Relaxed structures: Mg4Rh2Ag3

One point defect at a time was put into Mg4Rh2Ag3: Rh vacancy; Mg-on-Rh antisite; Ag-on-Rh antisite. The perfect cell has 36 atoms. Its lattice was held, and the atoms relaxed.

A neutral Rh vacancy in Mg4Rh2Ag3 (P-3m1), 36-atom cell, relaxed in r2SCAN (VASP):
{"group": "P3m1", "cell": {"a": 8.91, "c": 8.502}, "sites": [["Ag", "1a", 0, 0, 0.445], ["Ag", "1b", "1/3", "2/3", 0.003], ["Ag", "1c", "2/3", "1/3", 0.564], ["Ag", "3d", 0.1695, 0.339, 0.5568], ["Ag", "3d", 0.3365, 0.1683, 0.0011], ["Ag", "3d", 0.5014, 0.0028, 0.4376], ["Mg", "1a", 0, 0, 0.116], ["Mg", "1b", "1/3", "2/3", 0.3218], ["Mg", "1b", "1/3", "2/3", 0.6827], ["Mg", "1c", "2/3", "1/3", 0.8911], ["Mg", "3d", 0.1683, 0.3365, 0.8886], ["Mg", "3d", 0.331, 0.1655, 0.3215], ["Mg", "3d", 0.3334, 0.1667, 0.6766], ["Mg", "3d", 0.5008, 0.0016, 0.1117], ["Rh", "1c", "2/3", "1/3", 0.2204], ["Rh", "3d", 0.166, 0.3319, 0.2111], ["Rh", "3d", 0.5008, 0.0015, 0.7854]]}

A neutral Rh vacancy in Mg4Rh2Ag3 (P-3m1), 36-atom cell, relaxed in PBEsol (VASP):
{"group": "P3m1", "cell": {"a": 8.884, "c": 8.44}, "sites": [["Ag", "1a", 0, 0, 0.9972], ["Ag", "1b", "1/3", "2/3", 0.435], ["Ag", "1c", "2/3", "1/3", 0.5541], ["Ag", "3d", 0.0041, 0.5021, 0.9981], ["Ag", "3d", 0.1686, 0.3372, 0.5612], ["Ag", "3d", 0.3266, 0.1633, 0.4456], ["Mg", "1a", 0, 0, 0.3181], ["Mg", "1a", 0, 0, 0.6764], ["Mg", "1b", "1/3", "2/3", 0.1089], ["Mg", "1c", "2/3", "1/3", 0.8857], ["Mg", "3d", 0.1672, 0.3345, 0.888], ["Mg", "3d", 0.3313, 0.1657, 0.1124], ["Mg", "3d", 0.5012, 0.0025, 0.6772], ["Mg", "3d", 0.5013, 0.0025, 0.3238], ["Rh", "1b", "1/3", "2/3", 0.7782], ["Rh", "3d", 0.1676, 0.3352, 0.2158], ["Rh", "3d", 0.3348, 0.1674, 0.7882]]}

A neutral Mg-on-Rh antisite in Mg4Rh2Ag3 (P-3m1), 36-atom cell, relaxed in r2SCAN (VASP):
{"group": "P3m1", "cell": {"a": 8.91, "c": 8.502}, "sites": [["Ag", "1a", 0, 0, 0.4303], ["Ag", "1b", "1/3", "2/3", 0.0076], ["Ag", "1c", "2/3", "1/3", 0.5373], ["Ag", "3d", 0.0073, 0.5037, 0.4419], ["Ag", "3d", 0.1642, 0.3284, 0.5678], ["Ag", "3d", 0.3324, 0.1662, 0.9963], ["Mg", "1a", 0, 0, 0.1164], ["Mg", "1a", 0, 0, 0.7562], ["Mg", "1b", "1/3", "2/3", 0.3218], ["Mg", "1b", "1/3", "2/3", 0.6798], ["Mg", "1c", "2/3", "1/3", 0.8872], ["Mg", "3d", 0.1729, 0.3459, 0.8974], ["Mg", "3d", 0.3359, 0.168, 0.3191], ["Mg", "3d", 0.3604, 0.1802, 0.6731], ["Mg", "3d", 0.5008, 0.0015, 0.1148], ["Rh", "1c", "2/3", "1/3", 0.2077], ["Rh", "3d", 0.0025, 0.5012, 0.789], ["Rh", "3d", 0.1664, 0.3327, 0.2191]]}

A neutral Mg-on-Rh antisite in Mg4Rh2Ag3 (P-3m1), 36-atom cell, relaxed in PBEsol (VASP):
{"group": "P3m1", "cell": {"a": 8.884, "c": 8.44}, "sites": [["Ag", "1a", 0, 0, 0.4642], ["Ag", "1b", "1/3", "2/3", 0.5709], ["Ag", "1c", "2/3", "1/3", 0.9929], ["Ag", "3d", 0.005, 0.5025, 0.4335], ["Ag", "3d", 0.1665, 0.333, 0.0031], ["Ag", "3d", 0.3406, 0.1703, 0.5565], ["Mg", "1a", 0, 0, 0.114], ["Mg", "1b", "1/3", "2/3", 0.2465], ["Mg", "1b", "1/3", "2/3", 0.8853], ["Mg", "1c", "2/3", "1/3", 0.3215], ["Mg", "1c", "2/3", "1/3", 0.677], ["Mg", "3d", 0.1533, 0.3066, 0.3276], ["Mg", "3d", 0.1651, 0.3303, 0.6795], ["Mg", "3d", 0.3324, 0.1662, 0.8846], ["Mg", "3d", 0.5058, 0.0116, 0.1027], ["Rh", "1a", 0, 0, 0.7923], ["Rh", "3d", 0.001, 0.5005, 0.7794], ["Rh", "3d", 0.3361, 0.1681, 0.2116]]}

A neutral Ag-on-Rh antisite in Mg4Rh2Ag3 (P-3m1), 36-atom cell, relaxed in r2SCAN (VASP):
{"group": "P3m1", "cell": {"a": 8.91, "c": 8.502}, "sites": [["Ag", "1a", 0, 0, 0.4334], ["Ag", "1a", 0, 0, 0.774], ["Ag", "1b", "1/3", "2/3", 0.0046], ["Ag", "1c", "2/3", "1/3", 0.5518], ["Ag", "3d", 0.0023, 0.5011, 0.4399], ["Ag", "3d", 0.1667, 0.3333, 0.5625], ["Ag", "3d", 0.3343, 0.1671, 0.9989], ["Mg", "1a", 0, 0, 0.1154], ["Mg", "1b", "1/3", "2/3", 0.3218], ["Mg", "1b", "1/3", "2/3", 0.6812], ["Mg", "1c", "2/3", "1/3", 0.887], ["Mg", "3d", 0.1705, 0.341, 0.8928], ["Mg", "3d", 0.3346, 0.1673, 0.3197], ["Mg", "3d", 0.3469, 0.1734, 0.6753], ["Mg", "3d", 0.5004, 0.0008, 0.1132], ["Rh", "1c", "2/3", "1/3", 0.2126], ["Rh", "3d", 0.0006, 0.5003, 0.7873], ["Rh", "3d", 0.1666, 0.3331, 0.2164]]}

A neutral Ag-on-Rh antisite in Mg4Rh2Ag3 (P-3m1), 36-atom cell, relaxed in PBEsol (VASP):
{"group": "P3m1", "cell": {"a": 8.884, "c": 8.44}, "sites": [["Ag", "1a", 0, 0, 0.4491], ["Ag", "1b", "1/3", "2/3", 0.2274], ["Ag", "1b", "1/3", "2/3", 0.5666], ["Ag", "1c", "2/3", "1/3", 0.9957], ["Ag", "3d", 0.0002, 0.5001, 0.4386], ["Ag", "3d", 0.1659, 0.3317, 0.0009], ["Ag", "3d", 0.3356, 0.1678, 0.5587], ["Mg", "1a", 0, 0, 0.1136], ["Mg", "1b", "1/3", "2/3", 0.8859], ["Mg", "1c", "2/3", "1/3", 0.3202], ["Mg", "1c", "2/3", "1/3", 0.6769], ["Mg", "3d", 0.1604, 0.3207, 0.3255], ["Mg", "3d", 0.1659, 0.3319, 0.679], ["Mg", "3d", 0.3329, 0.1664, 0.8864], ["Mg", "3d", 0.5034, 0.0068, 0.1075], ["Rh", "1a", 0, 0, 0.7868], ["Rh", "3d", 0.0004, 0.5002, 0.7824], ["Rh", "3d", 0.3341, 0.167, 0.2136]]}
